Relaxed structures: RuCo5Ni

A uniaxial stress strained RuCo5Ni along [010]. Positive strain is tensile. Indices refer to the conventional cell of the ordered crystal (Cm). The atoms and the rest of the lattice relaxed, so that the only stress is the imposed one.

RuCo5Ni (Cm), -2.4% uniaxial strain along [010], spin-polarized, relaxed in PBE:
{"group": "Cm", "cell": {"a": 8.397, "b": 2.468, "c": 7.66, "beta": 96.34}, "sites": [["Co", "2a", 0.1429, 0, 0.5638], ["Co", "2a", 0.2867, 0, 0.1502], ["Co", "2a", 0.3575, 0.5, 0.43], ["Co", "2a", 0.4307, 0, 0.7095], ["Co", "2a", 0.4975, 0.5, 0.0049], ["Ni", "2a", 0.0707, 0.5, 0.2852], ["Ru", "2a", 0.214, 0.5, 0.8563]]}

RuCo5Ni (Cm), -1.2% uniaxial strain along [010], spin-polarized, relaxed in PBE:
{"group": "Cm", "cell": {"a": 8.39, "b": 2.498, "c": 7.601, "beta": 95.95}, "sites": [["Co", "2a", 0.143, 0, 0.564], ["Co", "2a", 0.2867, 0, 0.1502], ["Co", "2a", 0.3574, 0.5, 0.4302], ["Co", "2a", 0.4308, 0, 0.7094], ["Co", "2a", 0.4974, 0.5, 0.0047], ["Ni", "2a", 0.0705, 0.5, 0.2851], ["Ru", "2a", 0.2141, 0.5, 0.8565]]}

RuCo5Ni (Cm), +1.2% uniaxial strain along [010], spin-polarized, relaxed in PBE:
{"group": "Cm", "cell": {"a": 8.379, "b": 2.559, "c": 7.487, "beta": 95.19}, "sites": [["Co", "2a", 0.1436, 0, 0.5639], ["Co", "2a", 0.2864, 0, 0.1505], ["Co", "2a", 0.3575, 0.5, 0.4303], ["Co", "2a", 0.4312, 0, 0.7093], ["Co", "2a", 0.4969, 0.5, 0.0044], ["Ni", "2a", 0.0703, 0.5, 0.2849], ["Ru", "2a", 0.2142, 0.5, 0.8566]]}

RuCo5Ni (Cm), +2.4% uniaxial strain along [010], spin-polarized, relaxed in PBE:
{"group": "Cm", "cell": {"a": 8.373, "b": 2.589, "c": 7.433, "beta": 94.81}, "sites": [["Co", "2a", 0.1438, 0, 0.5637], ["Co", "2a", 0.2862, 0, 0.1507], ["Co", "2a", 0.3576, 0.5, 0.4304], ["Co", "2a", 0.4314, 0, 0.7094], ["Co", "2a", 0.4966, 0.5, 0.0044], ["Ni", "2a", 0.0702, 0.5, 0.2848], ["Ru", "2a", 0.2142, 0.5, 0.8566]]}

RuCo5Ni (Cm), +2.4% uniaxial strain along [010], other dimensions held, spin-polarized, relaxed in PBE:
{"group": "Cm", "cell": {"a": 8.384, "b": 2.589, "c": 7.543, "beta": 95.56}, "sites": [["Co", "2a", 0.1434, 0, 0.5643], ["Co", "2a", 0.2863, 0, 0.15], ["Co", "2a", 0.3573, 0.5, 0.4302], ["Co", "2a", 0.4306, 0, 0.7093], ["Co", "2a", 0.4976, 0.5, 0.0048], ["Ni", "2a", 0.0705, 0.5, 0.2851], ["Ru", "2a", 0.2143, 0.5, 0.8562]]}
